Relaxed structures: GaAl3N4

In GaAl3N4, one Ga atom in 4 was replaced by B, Zn or Ge. All runs used one cell of 32 atoms, in which the atoms and the lattice relaxed.

GaAl3N4 (Cc), relaxed in HSE06:
{"group": "Cc", "cell": {"a": 10.775, "b": 6.219, "c": 5.388, "beta": 109.5}, "sites": [["Al", "4a", 0.1251, 0.1238, 0.5001], ["Al", "4a", 0.3741, 0.1248, 0.998], ["Al", "4a", 0.3757, 0.375, 0.5021], ["Ga", "4a", 0.125, 0.3733, 0.9999], ["N", "4a", 0.0595, 0.3696, 0.6174], ["N", "4a", 0.0616, 0.1189, 0.1298], ["N", "4a", 0.3121, 0.125, 0.6238], ["N", "4a", 0.3168, 0.3747, 0.1289]]}

B substituting for Ga in GaAl3N4 (Cc), 1 in 4, relaxed in r2SCAN:
32
Lattice="-0.0012 -6.1541 -0.0003 5.3333 3.078 -0.0014 1.7752 3.0778 10.0414" pbc="T T T"
Al 3.995 -2.297 -0.002
N 0.527 -2.45 0.497
N 0.521 -5.254 0.557
N 2.961 -3.847 0.555
N 3.108 -0.769 0.63
Al 0.466 -5.358 2.454
Al 3.075 -3.845 2.464
Ga 0.466 -2.331 2.451
Al 3.103 -0.766 2.506
N 4.869 -0.802 3.1
N 2.219 0.771 3.133
N 4.871 2.347 3.084
N 2.262 -2.306 3.161
Al 2.223 -2.305 5.038
Ga 4.889 -0.775 5.024
Al 2.215 0.77 5.015
Al 4.89 2.321 5.017
N 3.976 0.801 5.641
N 1.371 -3.846 5.667
N 3.974 -2.331 5.707
N 1.341 -0.765 5.675
Al 1.333 2.306 7.539
Al 3.989 -2.297 7.594
Al 1.344 -0.767 7.582
Ga 3.983 0.754 7.59
N 5.813 0.767 8.175
N 3.084 2.342 8.182
N 5.775 3.85 8.154
N 3.087 -0.807 8.389
B 3.098 -0.774 10.004
Al 3.122 2.313 10.033
Al 5.763 3.834 10.023

B substituting for Ga in GaAl3N4 (Cc), 1 in 4, relaxed in PBEsol:
32
Lattice="-0.0011 -6.1609 -0.0006 5.3382 3.0814 -0.0015 1.7763 3.0818 10.054" pbc="T T T"
Al 4 -2.3 -0.001
N 2.948 -3.851 0.55
N 0.533 -2.463 0.495
N 0.529 -5.247 0.552
N 3.111 -0.77 0.633
Al 0.467 -5.362 2.454
Al 3.076 -3.849 2.463
Ga 0.466 -2.335 2.45
Al 3.106 -0.767 2.51
N 4.875 -0.801 3.106
N 2.221 0.772 3.137
N 4.876 2.348 3.081
N 2.262 -2.309 3.164
Al 2.224 -2.307 5.044
Ga 4.893 -0.775 5.03
Al 2.217 0.771 5.022
Al 4.895 2.324 5.022
N 1.37 -3.851 5.673
N 3.978 -2.332 5.713
N 1.342 -0.766 5.683
N 3.981 0.8 5.651
Al 1.333 2.309 7.548
Al 3.991 -2.297 7.604
Al 1.348 -0.767 7.593
Ga 3.985 0.752 7.601
N 5.817 0.768 8.185
N 3.087 2.344 8.191
N 5.781 3.855 8.165
N 3.091 -0.806 8.408
B 3.105 -0.775 10.021
Al 3.123 2.316 10.048
Al 5.769 3.84 10.037

B substituting for Ga in GaAl3N4 (Cc), 1 in 4, relaxed in HSE06:
32
Lattice="-0.001 -6.1473 -0.0004 5.3268 3.0745 -0.0013 1.7731 3.0746 10.0309" pbc="T T T"
Al 3.991 -2.294 -0.002
N 0.529 -2.451 0.495
N 0.524 -5.242 0.555
N 2.949 -3.843 0.551
N 3.104 -0.768 0.63
Al 0.465 -5.351 2.45
Ga 0.465 -2.33 2.446
Al 3.071 -3.841 2.46
Al 3.1 -0.766 2.504
N 4.864 -0.801 3.097
N 2.217 0.77 3.129
N 4.866 2.344 3.077
N 2.258 -2.304 3.157
Al 2.221 -2.303 5.033
Ga 4.883 -0.774 5.019
Al 2.213 0.77 5.011
Al 4.883 2.319 5.012
N 3.972 0.799 5.636
N 1.369 -3.842 5.661
N 3.969 -2.328 5.702
N 1.34 -0.765 5.67
Al 1.332 2.304 7.531
Al 3.983 -2.294 7.588
Al 1.345 -0.767 7.576
Ga 3.977 0.752 7.584
N 5.768 3.846 8.145
N 5.806 0.766 8.167
N 3.081 2.339 8.174
N 3.085 -0.805 8.384
B 3.097 -0.774 9.996
Al 3.118 2.312 10.023
Al 5.757 3.83 10.012

Zn substituting for Ga in GaAl3N4 (Cc), 1 in 4, spin-polarized, relaxed in r2SCAN:
32
Lattice="-0.0003 -6.2231 0.001 5.3921 3.1119 0.0056 1.809 3.11 10.2048" pbc="T T T"
Al 4.044 -2.327 0.004
N 0.406 -2.251 0.63
N 3.147 -0.778 0.637
N 0.408 -5.533 0.691
N 3.236 -3.892 0.697
Al 3.145 -0.777 2.545
Ga 0.457 -2.323 2.562
Al 0.46 0.767 2.564
Al 3.159 2.331 2.577
N 2.293 -2.331 3.216
N 4.929 -0.812 3.158
N 2.252 0.775 3.191
N 4.931 2.371 3.239
Al 2.255 -2.332 5.117
Ga 4.948 -0.789 5.109
Al 2.245 0.773 5.096
Al 4.951 2.34 5.114
N 1.345 -0.778 5.731
N 4.03 0.812 5.701
N 1.393 -3.892 5.764
N 4.031 -2.374 5.764
Al 6.738 2.336 7.641
Al 4.048 -2.335 7.652
Ga 4.047 0.782 7.651
Al 6.749 5.445 7.669
N 3.122 -0.81 8.199
N 5.885 0.779 8.315
N 3.135 2.372 8.313
N 5.842 3.89 8.288
Zn 3.174 -0.795 10.166
Al 3.179 2.342 10.191
Al 5.839 3.879 10.187

Zn substituting for Ga in GaAl3N4 (Cc), 1 in 4, spin-polarized, relaxed in PBEsol:
32
Lattice="0.0001 -6.2298 0.0012 5.3976 3.1148 0.0039 1.8078 3.1128 10.2126" pbc="T T T"
Al 4.049 -2.331 0.003
N 0.412 -2.266 0.628
N 3.149 -0.779 0.637
N 0.412 -5.528 0.686
N 3.232 -3.896 0.69
Al 3.146 -0.777 2.544
Ga 0.456 -2.326 2.557
Al 0.46 0.77 2.56
Al 3.158 2.334 2.571
N 2.291 -2.333 3.217
N 4.933 -0.811 3.162
N 2.252 0.776 3.192
N 4.935 2.372 3.237
Al 2.255 -2.335 5.12
Ga 4.952 -0.79 5.111
Al 2.246 0.774 5.099
Al 4.956 2.342 5.117
N 1.348 -0.78 5.737
N 4.034 0.81 5.707
N 1.391 -3.897 5.767
N 4.035 -2.375 5.768
Al 6.746 2.338 7.648
Ga 4.051 0.783 7.659
Al 4.053 3.891 7.66
Al 6.754 5.45 7.672
N 3.129 -0.809 8.215
N 5.888 0.78 8.318
N 3.136 2.371 8.318
N 5.848 3.893 8.293
Zn 3.166 -0.796 10.189
Al 3.172 2.343 10.203
Al 5.844 3.884 10.195

Zn substituting for Ga in GaAl3N4 (Cc), 1 in 4, spin-polarized, relaxed in HSE06:
32
Lattice="-0.0034 -6.2175 -0.0005 5.3917 3.1117 0.0026 1.8027 3.1106 10.2083" pbc="T T T"
N 0.396 -2.234 0.64
N 3.146 -0.777 0.635
N 0.4 -5.535 0.696
N 3.24 -3.887 0.697
Al 3.141 -0.774 2.545
Al 0.454 0.765 2.571
Ga 5.842 0.794 2.577
Al 3.157 2.332 2.582
N 2.287 -2.327 3.216
N 4.924 -0.808 3.157
N 2.248 0.777 3.191
N 4.927 2.372 3.241
Al 2.251 -2.328 5.118
Ga 4.941 -0.785 5.108
Al 2.242 0.775 5.097
Al 4.945 2.342 5.114
N 1.34 -0.775 5.73
N 4.027 0.815 5.699
N 1.386 -3.886 5.765
N 4.025 -2.368 5.762
Al 4.039 -2.328 7.646
Ga 4.041 0.786 7.646
Al 6.736 2.338 7.637
Al 1.355 2.335 7.666
N 3.119 -0.804 8.189
N 5.878 0.785 8.314
N 3.132 2.374 8.315
N 5.837 3.891 8.288
Zn 3.165 -0.799 10.152
Al 5.845 0.788 10.207
Al 3.176 2.347 10.189
Al 5.827 3.877 10.182

Ge substituting for Ga in GaAl3N4 (Cc), 1 in 4, relaxed in r2SCAN:
32
Lattice="0.0008 -6.2286 -0.0002 5.3959 3.1136 -0.0002 1.7978 3.1144 10.1515" pbc="T T T"
Ge 1.35 -3.904 0.009
N 0.448 -5.457 0.638
N 3.156 -3.895 0.632
N 0.445 -2.329 0.578
N 3.145 -0.78 0.627
Al 3.141 -0.778 2.53
Ga 0.455 -2.33 2.562
Al 0.456 0.777 2.555
Al 3.144 2.336 2.565
N 4.926 -0.814 3.132
N 2.291 -2.334 3.192
N 2.247 0.778 3.165
N 4.927 2.374 3.181
Al 2.251 -2.337 5.089
Ga 4.95 -0.789 5.08
Al 2.241 0.778 5.07
Al 4.949 2.344 5.08
N 1.39 -3.895 5.727
N 4.025 -2.37 5.741
N 1.351 -0.779 5.71
N 4.026 0.81 5.675
Ga 4.054 0.801 7.608
Al 1.351 2.332 7.617
Al 6.726 2.338 7.602
Al 4.056 3.873 7.616
N 5.843 3.891 8.238
N 3.129 -0.814 8.273
N 5.887 0.778 8.262
N 3.126 2.372 8.268
Al 5.841 0.794 10.141
Al 3.166 2.343 10.134
Al 5.829 3.874 10.121

Ge substituting for Ga in GaAl3N4 (Cc), 1 in 4, relaxed in PBEsol:
32
Lattice="0.0006 -6.2353 -0.0004 5.4015 3.1171 0.0002 1.8002 3.1182 10.1654" pbc="T T T"
Ge 1.351 -3.907 0.002
N 0.451 -5.458 0.638
N 3.154 -3.899 0.634
N 0.448 -2.335 0.584
N 3.149 -0.781 0.63
Al 3.144 -0.778 2.535
Ga 0.456 -2.332 2.568
Al 0.457 0.778 2.559
Al 3.148 2.338 2.57
N 4.933 -0.813 3.139
N 2.291 -2.336 3.195
N 2.249 0.779 3.17
N 4.934 2.374 3.183
Al 2.252 -2.34 5.096
Ga 4.956 -0.79 5.087
Al 2.243 0.779 5.077
Al 4.954 2.347 5.086
N 1.389 -3.899 5.734
N 4.03 -2.37 5.746
N 1.353 -0.78 5.717
N 4.032 0.808 5.684
Ga 4.058 0.803 7.618
Al 1.352 2.335 7.626
Al 6.732 2.341 7.611
Al 4.061 3.878 7.626
N 3.133 -0.812 8.281
N 5.891 0.779 8.274
N 3.13 2.374 8.279
N 5.85 3.896 8.251
Al 3.172 2.346 10.15
Al 5.835 3.878 10.136
Al 5.846 0.797 10.156

Ge substituting for Ga in GaAl3N4 (Cc), 1 in 4, relaxed in HSE06:
32
Lattice="0.0009 -6.2227 0.0001 5.3907 3.1106 -0.0006 1.7955 3.1109 10.1409" pbc="T T T"
Ge 1.348 -3.901 0.011
N 0.451 -5.447 0.635
N 3.146 -3.891 0.629
N 0.448 -2.332 0.576
N 3.142 -0.78 0.625
Al 3.138 -0.778 2.528
Ga 0.455 -2.329 2.559
Al 0.455 0.778 2.552
Al 3.14 2.334 2.562
N 4.922 -0.813 3.129
N 2.287 -2.332 3.188
N 2.244 0.777 3.161
N 4.923 2.371 3.174
Al 2.249 -2.335 5.085
Ga 4.944 -0.789 5.074
Al 2.239 0.777 5.065
Al 4.943 2.342 5.074
N 1.387 -3.891 5.721
N 4.021 -2.367 5.735
N 1.35 -0.778 5.704
N 4.022 0.807 5.67
Ga 4.05 0.802 7.6
Al 1.351 2.33 7.611
Al 6.719 2.335 7.594
Al 4.051 3.869 7.609
N 5.837 3.887 8.229
N 3.126 -0.812 8.271
N 5.879 0.777 8.253
N 3.123 2.369 8.259
Al 5.836 0.791 10.13
Al 3.16 2.341 10.123
Al 5.824 3.872 10.109
